Relaxed structures: SrYCuSeTe2

In SrYCuSeTe2, one Cu atom in 6 was replaced by Ni or Hg. All runs used one cell of 36 atoms, in which the atoms and the lattice relaxed.

SrYCuSeTe2 (Cmcm), relaxed in r2SCAN+rVV10:
{"group": "Cmcm", "cell": {"a": 4.258, "b": 14.286, "c": 10.742}, "sites": [["Cu", "4c", 0, 0.4746, 0.75], ["Se", "4c", 0, 0.07, 0.75], ["Sr", "4c", 0, 0.2681, 0.25], ["Te", "8f", 0, 0.3552, 0.5649], ["Y", "4a", 0, 0, 0]]}

Ni substituting for Cu in SrYCuSeTe2 (Cmcm), 1 in 6, spin-polarized, relaxed in r2SCAN:
{"group": "Amm2", "cell": {"a": 10.798, "b": 12.796, "c": 14.424}, "sites": [["Cu", "2b", 0.5, 0, 0.8072], ["Cu", "4d", 0, 0.1682, 0.3588], ["Cu", "4e", 0.5, 0.167, 0.3079], ["Ni", "2a", 0, 0, 0.8604], ["Se", "2a", 0, 0, 0.2646], ["Se", "2b", 0.5, 0, 0.4029], ["Se", "4d", 0, 0.1631, 0.7636], ["Se", "4e", 0.5, 0.166, 0.9026], ["Sr", "2a", 0, 0, 0.5998], ["Sr", "2b", 0.5, 0, 0.0652], ["Sr", "4d", 0, 0.1673, 0.1029], ["Sr", "4e", 0.5, 0.1671, 0.5644], ["Te", "4c", 0.1832, 0, 0.9788], ["Te", "4c", 0.3158, 0, 0.6881], ["Te", "8f", 0.1849, 0.1676, 0.4767], ["Te", "8f", 0.3148, 0.1672, 0.19], ["Y", "4c", 0.2503, 0, 0.3335], ["Y", "8f", 0.2494, 0.1645, 0.833]]}

Ni substituting for Cu in SrYCuSeTe2 (Cmcm), 1 in 6, spin-polarized, relaxed in PBEsol (doubtful):
{"group": "Amm2", "cell": {"a": 10.625, "b": 12.538, "c": 14.156}, "sites": [["Cu", "2b", 0.5, 0, 0.8073], ["Cu", "4d", 0, 0.1685, 0.3576], ["Cu", "4e", 0.5, 0.1669, 0.3078], ["Ni", "2a", 0, 0, 0.8569], ["Se", "2a", 0, 0, 0.2644], ["Se", "2b", 0.5, 0, 0.4029], ["Se", "4d", 0, 0.1629, 0.765], ["Se", "4e", 0.5, 0.1661, 0.9026], ["Sr", "2a", 0, 0, 0.6037], ["Sr", "2b", 0.5, 0, 0.0638], ["Sr", "4d", 0, 0.1678, 0.1039], ["Sr", "4e", 0.5, 0.1672, 0.5641], ["Te", "4c", 0.1793, 0, 0.9804], ["Te", "4c", 0.3154, 0, 0.6849], ["Te", "8f", 0.1847, 0.1672, 0.4796], ["Te", "8f", 0.3141, 0.1673, 0.1869], ["Y", "4c", 0.2503, 0, 0.3334], ["Y", "8f", 0.2476, 0.1636, 0.8339]]}

Ni substituting for Cu in SrYCuSeTe2 (Cmcm), 1 in 6, spin-polarized, relaxed in r2SCAN+rVV10:
{"group": "Amm2", "cell": {"a": 10.736, "b": 12.721, "c": 14.323}, "sites": [["Cu", "2b", 0.5, 0, 0.807], ["Cu", "4d", 0, 0.1683, 0.3588], ["Cu", "4e", 0.5, 0.1669, 0.3078], ["Ni", "2a", 0, 0, 0.8608], ["Se", "2a", 0, 0, 0.2643], ["Se", "2b", 0.5, 0, 0.4032], ["Se", "4d", 0, 0.163, 0.7633], ["Se", "4e", 0.5, 0.166, 0.9029], ["Sr", "2a", 0, 0, 0.5996], ["Sr", "2b", 0.5, 0, 0.0654], ["Sr", "4d", 0, 0.1674, 0.1029], ["Sr", "4e", 0.5, 0.1672, 0.5646], ["Te", "4c", 0.1836, 0, 0.9799], ["Te", "4c", 0.3154, 0, 0.687], ["Te", "8f", 0.1853, 0.1677, 0.4777], ["Te", "8f", 0.3145, 0.1672, 0.1889], ["Y", "4c", 0.2503, 0, 0.3335], ["Y", "8f", 0.2494, 0.1644, 0.8331]]}

Hg substituting for Cu in SrYCuSeTe2 (Cmcm), 1 in 6, relaxed in r2SCAN:
{"group": "Amm2", "cell": {"a": 10.783, "b": 13.037, "c": 14.462}, "sites": [["Cu", "2b", 0.5, 0, 0.8105], ["Cu", "4d", 0, 0.1551, 0.3601], ["Cu", "4e", 0.5, 0.1664, 0.3101], ["Hg", "2a", 0, 0, 0.8452], ["Se", "2a", 0, 0, 0.2623], ["Se", "2b", 0.5, 0, 0.4042], ["Se", "4d", 0, 0.1948, 0.7565], ["Se", "4e", 0.5, 0.1673, 0.9033], ["Sr", "2a", 0, 0, 0.6053], ["Sr", "2b", 0.5, 0, 0.0678], ["Sr", "4d", 0, 0.1611, 0.0938], ["Sr", "4e", 0.5, 0.1665, 0.5652], ["Te", "4c", 0.1996, 0, 0.983], ["Te", "4c", 0.314, 0, 0.693], ["Te", "8f", 0.1856, 0.1656, 0.4778], ["Te", "8f", 0.3165, 0.166, 0.1912], ["Y", "4c", 0.2496, 0, 0.3338], ["Y", "8f", 0.2497, 0.1702, 0.8328]]}

Hg substituting for Cu in SrYCuSeTe2 (Cmcm), 1 in 6, relaxed in PBEsol:
{"group": "Amm2", "cell": {"a": 10.641, "b": 12.756, "c": 14.221}, "sites": [["Cu", "2b", 0.5, 0, 0.8108], ["Cu", "4d", 0, 0.1572, 0.36], ["Cu", "4e", 0.5, 0.1663, 0.31], ["Hg", "2a", 0, 0, 0.8501], ["Se", "2a", 0, 0, 0.2616], ["Se", "2b", 0.5, 0, 0.4038], ["Se", "4d", 0, 0.189, 0.7573], ["Se", "4e", 0.5, 0.1671, 0.9038], ["Sr", "2a", 0, 0, 0.6022], ["Sr", "2b", 0.5, 0, 0.068], ["Sr", "4d", 0, 0.162, 0.0943], ["Sr", "4e", 0.5, 0.166, 0.5655], ["Te", "4c", 0.1988, 0, 0.985], ["Te", "4c", 0.3143, 0, 0.6901], ["Te", "8f", 0.1856, 0.1659, 0.4802], ["Te", "8f", 0.3162, 0.1658, 0.188], ["Y", "4c", 0.2497, 0, 0.3339], ["Y", "8f", 0.2516, 0.1705, 0.8327]]}

Hg substituting for Cu in SrYCuSeTe2 (Cmcm), 1 in 6, relaxed in r2SCAN+rVV10:
{"group": "Amm2", "cell": {"a": 10.722, "b": 12.953, "c": 14.357}, "sites": [["Cu", "2b", 0.5, 0, 0.8105], ["Cu", "4d", 0, 0.1555, 0.3604], ["Cu", "4e", 0.5, 0.1665, 0.31], ["Hg", "2a", 0, 0, 0.8463], ["Se", "2a", 0, 0, 0.2617], ["Se", "2b", 0.5, 0, 0.4044], ["Se", "4d", 0, 0.1939, 0.7561], ["Se", "4e", 0.5, 0.1671, 0.9038], ["Sr", "2a", 0, 0, 0.6052], ["Sr", "2b", 0.5, 0, 0.0681], ["Sr", "4d", 0, 0.1612, 0.0935], ["Sr", "4e", 0.5, 0.1664, 0.5656], ["Te", "4c", 0.1997, 0, 0.9839], ["Te", "4c", 0.3138, 0, 0.6918], ["Te", "8f", 0.1858, 0.1657, 0.4788], ["Te", "8f", 0.3161, 0.1661, 0.19], ["Y", "4c", 0.2496, 0, 0.3337], ["Y", "8f", 0.2496, 0.17, 0.8328]]}
